Relaxed structures: TaWS3Te

In TaWS3Te, every Ta atom was replaced by V or Nb. Each began in the structure of TaWS3Te, and the atoms and the lattice relaxed within its symmetry.

TaWS3Te (P3m1), relaxed in PBE+D3(BJ) (VASP):
{"group": "P3m1", "cell": {"a": 3.313, "c": 12.345}, "sites": [["S", "1b", "1/3", "2/3", 0.1129], ["S", "1c", "2/3", "1/3", 0.629], ["S", "1c", "2/3", "1/3", 0.8818], ["Ta", "1b", "1/3", "2/3", 0.7556], ["Te", "1b", "1/3", "2/3", 0.389], ["W", "1c", "2/3", "1/3", 0.2317]]}

NbWS3Te (P3m1), relaxed in PBE+D3(BJ) (VASP):
{"group": "P3m1", "cell": {"a": 3.315, "c": 12.277}, "sites": [["Nb", "1b", "1/3", "2/3", 0.7552], ["S", "1b", "1/3", "2/3", 0.1128], ["S", "1c", "2/3", "1/3", 0.6282], ["S", "1c", "2/3", "1/3", 0.8818], ["Te", "1b", "1/3", "2/3", 0.3902], ["W", "1c", "2/3", "1/3", 0.2319]]}

VWS3Te (P3m1), held on the lattice of TaWS3Te, spin-polarized, relaxed in PBE+D3(BJ) (VASP):
{"group": "P3m1", "cell": {"a": 3.313, "c": 12.345}, "sites": [["S", "1b", "1/3", "2/3", 0.1132], ["S", "1c", "2/3", "1/3", 0.6381], ["S", "1c", "2/3", "1/3", 0.8713], ["Te", "1b", "1/3", "2/3", 0.3901], ["V", "1b", "1/3", "2/3", 0.755], ["W", "1c", "2/3", "1/3", 0.2323]]}
